Nb3Fe2CoB (Fd-3m)

The starting structure is that of Nb3Co3C (Fd-3m), with the Co on one of its sites replaced by Fe, and C replaced by B.

Method
VASP relaxed the atoms and the lattice in PBE, with PBE PAW potentials (B, Fe_pv, Co, Nb_pv), a 520 eV cutoff, Gaussian smearing of 0.1 eV and 4×4×4 k-points along the computed cell's own vectors. The spins are collinear and spin–orbit coupling is left out, so no moment has an orbital part. An atom's moment is the part within a sphere round it, so the atoms' moments needn't add up to the cell's. In a test, such moments on V to Ni lay typically 0.2 to 0.4 μB from measured ordered moments. In a test, a search of spin orders like the one below ended with antiparallel spins for three in four known antiferromagnets, and with parallel ones for seven in eight ferromagnets.

Computing times, on virtual CPUs of a shared server
Method | k-points | Work | Runs | Total CPU time
PBE (VASP) | 4×4×4 | 1 cell of 28 atoms, relaxed | 6 | 8 h
A total includes any relaxation, mostly from another method's geometry, and further runs for band edges, spin states, other properties or references, whose cells and meshes can differ.

The PBE formation energy is against the pure elements, each relaxed by the same method, and has no fitted corrections. In a test on known compounds, such values lay typically 0.05 eV per atom from measured enthalpies, and over 0.18 in one case of ten. It doesn't show whether the crystal is stable against other compounds.

Structure
The crystal is cubic (Fd-3m). Its 28-atom cell in JSON:
{"lattice_angstrom": [[0.0, 5.773, 5.773], [5.773, 0.0, 5.773], [5.773, 5.773, 0.0]], "species": ["B", "B", "B", "B", "Fe", "Fe", "Fe", "Fe", "Fe", "Fe", "Fe", "Fe", "Co", "Co", "Co", "Co", "Nb", "Nb", "Nb", "Nb", "Nb", "Nb", "Nb", "Nb", "Nb", "Nb", "Nb", "Nb"], "fractional": [[0.125, 0.125, 0.125], [0.625, 0.125, 0.125], [0.125, 0.625, 0.125], [0.125, 0.125, 0.625], [0.8274, 0.8274, 0.8274], [0.7321, 0.4226, 0.4226], [0.4226, 0.7321, 0.4226], [0.4226, 0.4226, 0.7321], [0.8274, 0.5179, 0.8274], [0.8274, 0.8274, 0.5179], [0.5179, 0.8274, 0.8274], [0.4226, 0.4226, 0.4226], [0.625, 0.625, 0.625], [0.125, 0.625, 0.625], [0.625, 0.125, 0.625], [0.625, 0.625, 0.125], [0.2007, 0.7993, 0.2007], [0.4507, 0.0493, 0.0493], [0.0493, 0.4507, 0.4507], [0.4507, 0.0493, 0.4507], [0.0493, 0.0493, 0.4507], [0.4507, 0.4507, 0.0493], [0.2007, 0.2007, 0.7993], [0.7993, 0.2007, 0.2007], [0.2007, 0.7993, 0.7993], [0.7993, 0.7993, 0.2007], [0.0493, 0.4507, 0.0493], [0.7993, 0.2007, 0.7993]]}

Spin moments in μB, in the same order of atoms:
PBE: 0.01 0.01 0.01 0.01 1.93 1.93 1.93 1.93 1.93 1.93 1.93 1.93 1.25 1.25 1.25 1.25 −0.29 −0.29 −0.29 −0.29 −0.29 −0.29 −0.29 −0.29 −0.29 −0.29 −0.29 −0.29

Results
Net spin moment of the 28-atom cell: PBE gives 16.08 μB
Formation energy: PBE gives −0.159 eV/atom
Volume: PBE gives 13.74 Å³ per atom

In PBE the state given has parallel spins, and no gap or one of under 0.1 eV. Its spins started with sizes of 3 μB on Fe and 2.5 μB on Co. The crystal was first relaxed from a start with parallel spins, and two other patterns of signs were then tried at that geometry. The first state is the one given. The nearest other had antiparallel spins that don't cancel, with a net moment of 14.15 μB for this cell, and lay 12 meV per atom of Co or Fe above it. An order that wasn't tried may lie lower. The relaxation kept the symmetry of the atoms and their starting spins. Any distortions of under 0.02 Å were then averaged out.